Relaxed structures: RuIr7

One point defect at a time was put into RuIr7: Ru vacancy; Ir vacancy (next to 12 Ir); Ru-on-Ir antisite (next to 12 Ir). The perfect cell has 32 atoms. Its lattice was held, and the atoms relaxed.

A neutral Ru vacancy in RuIr7 (Fm-3m), 32-atom cell, relaxed in r2SCAN:
{"group": "Pm-3m", "cell": {"a": 7.671}, "sites": [["Ir", "1b", 0.5, 0.5, 0.5], ["Ir", "3d", 0, 0, 0.5], ["Ir", "12i", 0, 0.2496, 0.2496], ["Ir", "12j", 0.25, 0.25, 0.5], ["Ru", "3c", 0, 0.5, 0.5]]}

A neutral Ru vacancy in RuIr7 (Fm-3m), 32-atom cell, relaxed in PBEsol:
{"group": "Pm-3m", "cell": {"a": 7.642}, "sites": [["Ir", "1b", 0.5, 0.5, 0.5], ["Ir", "3d", 0, 0, 0.5], ["Ir", "12i", 0, 0.2495, 0.2495], ["Ir", "12j", 0.25, 0.25, 0.5], ["Ru", "3c", 0, 0.5, 0.5]]}

A neutral Ir vacancy (next to 12 Ir) in RuIr7 (Fm-3m), 32-atom cell, relaxed in r2SCAN:
{"group": "Pm-3m", "cell": {"a": 7.671}, "sites": [["Ir", "3d", 0, 0, 0.5], ["Ir", "12i", 0, 0.2501, 0.2501], ["Ir", "12j", 0.2513, 0.2513, 0.5], ["Ru", "1a", 0, 0, 0], ["Ru", "3c", 0, 0.5, 0.5]]}

A neutral Ir vacancy (next to 12 Ir) in RuIr7 (Fm-3m), 32-atom cell, relaxed in PBEsol:
{"group": "Pm-3m", "cell": {"a": 7.642}, "sites": [["Ir", "3d", 0, 0, 0.5], ["Ir", "12i", 0, 0.2501, 0.2501], ["Ir", "12j", 0.2514, 0.2514, 0.5], ["Ru", "1a", 0, 0, 0], ["Ru", "3c", 0, 0.5, 0.5]]}

A neutral Ru-on-Ir antisite (next to 12 Ir) in RuIr7 (Fm-3m), 32-atom cell, relaxed in r2SCAN:
{"group": "Pm-3m", "cell": {"a": 7.671}, "sites": [["Ir", "3d", 0, 0, 0.5], ["Ir", "12i", 0, 0.2501, 0.2501], ["Ir", "12j", 0.2509, 0.2509, 0.5], ["Ru", "1a", 0, 0, 0], ["Ru", "1b", 0.5, 0.5, 0.5], ["Ru", "3c", 0, 0.5, 0.5]]}

A neutral Ru-on-Ir antisite (next to 12 Ir) in RuIr7 (Fm-3m), 32-atom cell, relaxed in PBEsol:
{"group": "Pm-3m", "cell": {"a": 7.642}, "sites": [["Ir", "3d", 0, 0, 0.5], ["Ir", "12i", 0, 0.2501, 0.2501], ["Ir", "12j", 0.2509, 0.2509, 0.5], ["Ru", "1a", 0, 0, 0], ["Ru", "1b", 0.5, 0.5, 0.5], ["Ru", "3c", 0, 0.5, 0.5]]}
